Relaxed structures: Au3Cu3Sn2

Biaxial strain was applied to Au3Cu3Sn2 in the (0001) plane. Positive strain is tensile. The atoms and the rest of the lattice relaxed, so that the only stress is the imposed one.

Au3Cu3Sn2 (P-6m2), unstable to distortion according to a learned potential, relaxed in r2SCAN (our DFT code):
{"group": "P-6m2", "cell": {"a": 6.124, "c": 4.185}, "sites": [["Au", "3k", 0.3555, 0.1778, 0.5], ["Cu", "3j", 0.0036, 0.5018, 0], ["Sn", "1a", 0, 0, 0], ["Sn", "1d", "1/3", "2/3", 0.5]]}

Au3Cu3Sn2 (P-6m2), unstable to distortion according to a learned potential, relaxed in PBE (GPAW):
{"group": "P-6m2", "cell": {"a": 6.166, "c": 4.28}, "sites": [["Au", "3k", 0.3532, 0.1766, 0.5], ["Cu", "3j", 0.0013, 0.5006, 0], ["Sn", "1a", 0, 0, 0], ["Sn", "1d", "1/3", "2/3", 0.5]]}

Au3Cu3Sn2 (P-6m2), -1% biaxial strain in the (0001) plane, relaxed in r2SCAN (our DFT code):
{"group": "P-6m2", "cell": {"a": 6.062, "c": 4.235}, "sites": [["Au", "3k", 0.3536, 0.1768, 0.5], ["Cu", "3j", 0.0025, 0.5013, 0], ["Sn", "1a", 0, 0, 0], ["Sn", "1d", "1/3", "2/3", 0.5]]}

Au3Cu3Sn2 (P-6m2), -1% biaxial strain in the (0001) plane, relaxed in PBE (GPAW):
{"group": "P-6m2", "cell": {"a": 6.105, "c": 4.337}, "sites": [["Au", "3k", 0.3514, 0.1757, 0.5], ["Cu", "3j", 0.0011, 0.5006, 0], ["Sn", "1a", 0, 0, 0], ["Sn", "1d", "1/3", "2/3", 0.5]]}

Au3Cu3Sn2 (P-6m2), +1% biaxial strain in the (0001) plane, relaxed in r2SCAN (our DFT code):
{"group": "P-6m2", "cell": {"a": 6.185, "c": 4.139}, "sites": [["Au", "3k", 0.3574, 0.1787, 0.5], ["Cu", "3j", 0.0047, 0.5024, 0], ["Sn", "1a", 0, 0, 0], ["Sn", "1d", "1/3", "2/3", 0.5]]}

Au3Cu3Sn2 (P-6m2), +1% biaxial strain in the (0001) plane, relaxed in PBE (GPAW):
{"group": "P-6m2", "cell": {"a": 6.228, "c": 4.228}, "sites": [["Au", "3k", 0.3551, 0.1775, 0.5], ["Cu", "3j", 0.0029, 0.5015, 0], ["Sn", "1a", 0, 0, 0], ["Sn", "1d", "1/3", "2/3", 0.5]]}

Au3Cu3Sn2 (P-6m2), +2% biaxial strain in the (0001) plane, relaxed in r2SCAN (our DFT code):
{"group": "P-6m2", "cell": {"a": 6.246, "c": 4.094}, "sites": [["Au", "3k", 0.359, 0.1795, 0.5], ["Cu", "3j", 0.0051, 0.5026, 0], ["Sn", "1a", 0, 0, 0], ["Sn", "1d", "1/3", "2/3", 0.5]]}

Au3Cu3Sn2 (P-6m2), +2% biaxial strain in the (0001) plane, relaxed in PBE (GPAW):
{"group": "P-6m2", "cell": {"a": 6.29, "c": 4.18}, "sites": [["Au", "3k", 0.3568, 0.1784, 0.5], ["Cu", "3j", 0.0041, 0.5021, 0], ["Sn", "1a", 0, 0, 0], ["Sn", "1d", "1/3", "2/3", 0.5]]}

Au3Cu3Sn2 (P-6m2), +2% biaxial strain in the (0001) plane, other dimensions held, relaxed in r2SCAN (our DFT code):
{"group": "P-6m2", "cell": {"a": 6.246, "c": 4.186}, "sites": [["Au", "3k", 0.3583, 0.1791, 0.5], ["Cu", "3j", 0.0015, 0.5008, 0], ["Sn", "1a", 0, 0, 0], ["Sn", "1d", "1/3", "2/3", 0.5]]}

Au3Cu3Sn2 (P-6m2), +2% biaxial strain in the (0001) plane, other dimensions held, relaxed in PBE (GPAW):
{"group": "P-6m2", "cell": {"a": 6.29, "c": 4.279}, "sites": [["Au", "3k", 0.3558, 0.1779, 0.5], ["Cu", "3j", 0.5008, 0.0016, 0], ["Sn", "1a", 0, 0, 0], ["Sn", "1d", "1/3", "2/3", 0.5]]}
